Relaxed structures: SnSi2C3

One point defect at a time was put into SnSi2C3: Si vacancy (site 2 of 2); C-on-Si antisite (site 2 of 2); Sn vacancy. The perfect cell has 24 atoms. Its lattice was held, and the atoms relaxed.

SnSi2C3 (P3m1), relaxed in PBE (VASP):
{"group": "P3m1", "cell": {"a": 3.264, "c": 8.051}, "sites": [["C", "1a", 0, 0, 0.9755], ["C", "1b", "1/3", "2/3", 0.6675], ["C", "1c", "2/3", "1/3", 0.3618], ["Si", "1b", "1/3", "2/3", 0.9029], ["Si", "1c", "2/3", "1/3", 0.5918], ["Sn", "1a", 0, 0, 0.2505]]}

A neutral Si vacancy (site 2 of 2) in SnSi2C3 (P3m1), 24-atom cell, relaxed in PBE (VASP):
{"group": "P3m1", "cell": {"a": 6.528, "c": 8.051}, "sites": [["C", "1a", 0, 0, 0.6492], ["C", "1b", "1/3", "2/3", 0.9736], ["C", "1c", "2/3", "1/3", 0.3689], ["C", "3d", 0.0016, 0.5008, 0.6652], ["C", "3d", 0.1675, 0.3349, 0.3597], ["C", "3d", 0.3979, 0.1989, 0.9869], ["Si", "1c", "2/3", "1/3", 0.5959], ["Si", "3d", 0.0041, 0.5021, 0.8969], ["Si", "3d", 0.1647, 0.3293, 0.5927], ["Sn", "1b", "1/3", "2/3", 0.2474], ["Sn", "3d", 0.3359, 0.168, 0.2525]]}

A neutral C-on-Si antisite (site 2 of 2) in SnSi2C3 (P3m1), 24-atom cell, relaxed in PBE (VASP):
{"group": "P3m1", "cell": {"a": 6.528, "c": 8.051}, "sites": [["C", "1a", 0, 0, 0.6953], ["C", "1a", 0, 0, 0.8951], ["C", "1b", "1/3", "2/3", 0.978], ["C", "1c", "2/3", "1/3", 0.3534], ["C", "3d", 0.0002, 0.5001, 0.6662], ["C", "3d", 0.164, 0.3281, 0.3666], ["C", "3d", 0.3066, 0.1533, 0.9676], ["Si", "1c", "2/3", "1/3", 0.5875], ["Si", "3d", 0.0052, 0.5026, 0.9006], ["Si", "3d", 0.1655, 0.3311, 0.5974], ["Sn", "1b", "1/3", "2/3", 0.2593], ["Sn", "3d", 0.3282, 0.1641, 0.2454]]}

A neutral Sn vacancy in SnSi2C3 (P3m1), 24-atom cell, spin-polarized, relaxed in PBE (VASP):
{"group": "P3m1", "cell": {"a": 6.528, "c": 8.051}, "sites": [["C", "1a", 0, 0, 0.6698], ["C", "1b", "1/3", "2/3", 0.9537], ["C", "1c", "2/3", "1/3", 0.3623], ["C", "3d", 0.168, 0.336, 0.3635], ["C", "3d", 0.3337, 0.1669, 0.9761], ["C", "3d", 0.5006, 0.0011, 0.668], ["Si", "1a", 0, 0, 0.9059], ["Si", "1c", "2/3", "1/3", 0.5922], ["Si", "3d", 0.0001, 0.5001, 0.905], ["Si", "3d", 0.1683, 0.3365, 0.5935], ["Sn", "3d", 0.3359, 0.1679, 0.2491]]}
